HfNb2Si3 (Cmmm)

HfNb2Si3 was built from HfTi2Si3 (Cmmm; itself made from TiSi by substitution) by replacing Ti by Nb.

Method
PBEsol: plane-wave DFT (VASP), gave the structure
PET-OMAD-S: machine-learned potential, relaxed for itself

Computing times, on virtual CPUs of a shared server
Method | k-points | One run
PBEsol (VASP) | 13×13×3 | 1.8 min on 1 CPU
LAK (VASP) | 13×13×3 | 7.3 min on 1 CPU
PET-OMAD-S | n/a | under 1 s on 1 CPU
One run is the wall time to compute the 6-atom cell from scratch, at fixed geometry with those k-points, plus any analysis of its bands, orbitals and charges, which differs between methods.

A machine-learned potential finds that this structure, once disturbed, distorts and gains at least 86 meV per atom. The density of states is a broadened average over interpolated bands, and can be 20% or more from the value at the Fermi level itself.

Structure
The crystal is orthorhombic (Cmmm). Its primitive cell in extended XYZ format, in Å:
6
Lattice="1.8133 -2.3175 0 1.8133 2.3175 0 0 0 11.3663" pbc="T T T"
Si 0 0 1.964
Si 0 0 5.683
Si 0 0 9.402
Nb 1.813 0 3.823
Nb 1.813 0 7.544
Hf 1.813 0 0

Properties
Method | Formation energy (eV/atom) | Volume per atom (Å³) | Bulk modulus (GPa) | Density of states at E_F (states/eV per atom)
PBEsol | −0.437 | 15.92 | n/a | 0.49
PET-OMAD-S | −0.440 | 16.03 | 155 | n/a

It has no band gap in PBEsol, and the states at the Fermi level are mainly Nb d and Hf d.

Stability
At 0 K, PET-OMAD-S finds it unstable, with imaginary vibration at the zone centre (down to 52i cm⁻¹).